Relaxed structures: Al4SiO8

The amount of N in Al4SiO8 was varied, by putting it in place of one O atom (next to 4 Al) in cells of 26 and 13 atoms. In each cell the atoms and the lattice relaxed.

Al4SiO8 (C2/m), relaxed in PBE (GPAW):
{"group": "C2/m", "cell": {"a": 11.94, "b": 2.894, "c": 9.148, "beta": 125.44}, "sites": [["Al", "4i", 0.0379, 0.5, 0.7187], ["Al", "4i", 0.2417, 0, 0.6404], ["O", "4i", 0.0571, 0.5, 0.927], ["O", "4i", 0.1114, 0, 0.6975], ["O", "4i", 0.1449, 0.5, 0.4619], ["O", "4i", 0.158, 0, 0.2116], ["Si", "2a", 0, 0, 0]]}

N substituting for O (next to 4 Al) in Al4SiO8 (C2/m), 6.25% N, spin-polarized, relaxed in PBE (GPAW):
26
Lattice="0.0089 -5.7827 -0.0041 6.041 -1.4545 -0.0001 0.6938 1.45 7.4601" pbc="T T T"
Si 0.012 -2.886 0.001
O 4.97 -5.78 0.526
O 4.969 -2.907 0.536
O 0.767 -2.894 1.584
O 0.752 0.006 1.56
Al 4.083 -5.787 2.084
Al 4.091 -2.899 2.089
O 3.087 -4.34 2.229
O 3.087 -1.458 2.214
Al 1.197 -4.342 2.685
Al 1.212 -1.44 2.679
O 5.291 -5.795 3.455
O 5.299 -2.886 3.456
O 1.404 -2.896 4.003
N 1.531 -0.004 3.971
Al 5.55 -4.336 4.765
Al 5.444 -1.449 4.796
O 3.698 -4.32 5.256
Al 2.637 -2.905 5.34
O 3.659 -1.469 5.274
Al 2.694 0.006 5.415
O 5.969 -5.799 5.866
O 5.994 -2.875 5.858
O 1.756 -2.889 6.895
O 1.771 0.007 6.939
Si 0.706 -4.334 7.45
